Relaxed structures: In3AlN4

One point defect at a time was put into In3AlN4: N vacancy (site 1 of 4); N vacancy (site 3 of 4); In vacancy (site 3 of 3). The perfect cell has 32 atoms. Its lattice was held, and the atoms relaxed.

In3AlN4 (P3m1), relaxed in r2SCAN:
{"group": "P3m1", "cell": {"a": 3.43, "c": 11.208}, "sites": [["Al", "1a", 0, 0, 0.2541], ["In", "1a", 0, 0, 0.7508], ["In", "1c", "2/3", "1/3", 0.0129], ["In", "1c", "2/3", "1/3", 0.4891], ["N", "1a", 0, 0, 0.4203], ["N", "1a", 0, 0, 0.9431], ["N", "1c", "2/3", "1/3", 0.2083], ["N", "1c", "2/3", "1/3", 0.6814]]}

A neutral N vacancy (site 1 of 4) in In3AlN4 (P3m1), 32-atom cell, relaxed in r2SCAN (doubtful: the result may have an error that comes from the set-up or the analysis):
{"group": "P3m1", "cell": {"a": 6.859, "c": 11.208}, "sites": [["Al", "1a", 0, 0, 0.2379], ["Al", "3d", 0.0037, 0.5018, 0.2564], ["In", "1a", 0, 0, 0.7532], ["In", "1b", "1/3", "2/3", 0.0127], ["In", "1b", "1/3", "2/3", 0.4913], ["In", "3d", 0.3157, 0.1579, 0.4878], ["In", "3d", 0.3359, 0.168, 0.0113], ["In", "3d", 0.5003, 0.0007, 0.7493], ["N", "1a", 0, 0, 0.9466], ["N", "1b", "1/3", "2/3", 0.2098], ["N", "1b", "1/3", "2/3", 0.682], ["N", "3d", 0.0007, 0.5004, 0.9431], ["N", "3d", 0.3286, 0.1643, 0.2111], ["N", "3d", 0.3314, 0.1657, 0.6806], ["N", "3d", 0.5013, 0.0025, 0.4223]]}

A neutral N vacancy (site 1 of 4) in In3AlN4 (P3m1), 32-atom cell, relaxed in PBEsol (doubtful: the result may have an error that comes from the set-up or the analysis):
{"group": "P3m1", "cell": {"a": 6.848, "c": 11.187}, "sites": [["Al", "1a", 0, 0, 0.2381], ["Al", "3d", 0.0035, 0.5017, 0.2557], ["In", "1a", 0, 0, 0.7535], ["In", "1b", "1/3", "2/3", 0.0126], ["In", "1b", "1/3", "2/3", 0.4913], ["In", "3d", 0.3155, 0.1577, 0.488], ["In", "3d", 0.336, 0.168, 0.0115], ["In", "3d", 0.5003, 0.0006, 0.7494], ["N", "1a", 0, 0, 0.9467], ["N", "1b", "1/3", "2/3", 0.2094], ["N", "1b", "1/3", "2/3", 0.6822], ["N", "3d", 0.0007, 0.5003, 0.9429], ["N", "3d", 0.3293, 0.1647, 0.211], ["N", "3d", 0.3312, 0.1656, 0.6808], ["N", "3d", 0.5013, 0.0025, 0.4226]]}

A neutral N vacancy (site 3 of 4) in In3AlN4 (P3m1), 32-atom cell, spin-polarized, relaxed in r2SCAN:
{"group": "P3m1", "cell": {"a": 6.859, "c": 11.208}, "sites": [["Al", "1a", 0, 0, 0.2541], ["Al", "3d", 0.0005, 0.5003, 0.2528], ["In", "1a", 0, 0, 0.751], ["In", "1b", "1/3", "2/3", 0.0134], ["In", "1b", "1/3", "2/3", 0.4887], ["In", "3d", 0.001, 0.5005, 0.7524], ["In", "3d", 0.3165, 0.1583, 0.0106], ["In", "3d", 0.3336, 0.1668, 0.4889], ["N", "1a", 0, 0, 0.4208], ["N", "1b", "1/3", "2/3", 0.2084], ["N", "1b", "1/3", "2/3", 0.6813], ["N", "3d", 0.3323, 0.1662, 0.2076], ["N", "3d", 0.3332, 0.1666, 0.6827], ["N", "3d", 0.5002, 0.0003, 0.4196], ["N", "3d", 0.5013, 0.0026, 0.9451]]}

A neutral N vacancy (site 3 of 4) in In3AlN4 (P3m1), 32-atom cell, spin-polarized, relaxed in PBEsol:
{"group": "P3m1", "cell": {"a": 6.848, "c": 11.187}, "sites": [["Al", "1a", 0, 0, 0.2534], ["Al", "3d", 0.0005, 0.5003, 0.2521], ["In", "1a", 0, 0, 0.7522], ["In", "1b", "1/3", "2/3", 0.0132], ["In", "1b", "1/3", "2/3", 0.4888], ["In", "3d", 0.0011, 0.5006, 0.7525], ["In", "3d", 0.3164, 0.1582, 0.0105], ["In", "3d", 0.3335, 0.1667, 0.4894], ["N", "1a", 0, 0, 0.421], ["N", "1b", "1/3", "2/3", 0.2081], ["N", "1b", "1/3", "2/3", 0.6812], ["N", "3d", 0.3323, 0.1661, 0.2071], ["N", "3d", 0.3331, 0.1665, 0.6831], ["N", "3d", 0.5003, 0.0005, 0.4199], ["N", "3d", 0.5012, 0.0025, 0.9451]]}

A neutral In vacancy (site 3 of 3) in In3AlN4 (P3m1), 32-atom cell, spin-polarized, relaxed in r2SCAN:
{"group": "P3m1", "cell": {"a": 6.859, "c": 11.208}, "sites": [["Al", "1c", "2/3", "1/3", 0.2519], ["Al", "3d", 0.1667, 0.3333, 0.2524], ["In", "1a", 0, 0, 0.0116], ["In", "1c", "2/3", "1/3", 0.7522], ["In", "3d", 0.1712, 0.3425, 0.7504], ["In", "3d", 0.5004, 0.0008, 0.0125], ["In", "3d", 0.5027, 0.0055, 0.4901], ["N", "1a", 0, 0, 0.2082], ["N", "1a", 0, 0, 0.7084], ["N", "1c", "2/3", "1/3", 0.4181], ["N", "1c", "2/3", "1/3", 0.9425], ["N", "3d", 0.1672, 0.3343, 0.9427], ["N", "3d", 0.1772, 0.3544, 0.4175], ["N", "3d", 0.501, 0.0019, 0.2056], ["N", "3d", 0.5013, 0.0025, 0.6813]]}

A neutral In vacancy (site 3 of 3) in In3AlN4 (P3m1), 32-atom cell, spin-polarized, relaxed in PBEsol:
{"group": "P3m1", "cell": {"a": 6.848, "c": 11.187}, "sites": [["Al", "1c", "2/3", "1/3", 0.2518], ["Al", "3d", 0.1665, 0.333, 0.2523], ["In", "1a", 0, 0, 0.0115], ["In", "1c", "2/3", "1/3", 0.7521], ["In", "3d", 0.1684, 0.3367, 0.7497], ["In", "3d", 0.5003, 0.0006, 0.0125], ["In", "3d", 0.5022, 0.0045, 0.4909], ["N", "1a", 0, 0, 0.2079], ["N", "1a", 0, 0, 0.7015], ["N", "1c", "2/3", "1/3", 0.4193], ["N", "1c", "2/3", "1/3", 0.9427], ["N", "3d", 0.1672, 0.3344, 0.943], ["N", "3d", 0.1773, 0.3546, 0.418], ["N", "3d", 0.5008, 0.0016, 0.6824], ["N", "3d", 0.501, 0.002, 0.2058]]}
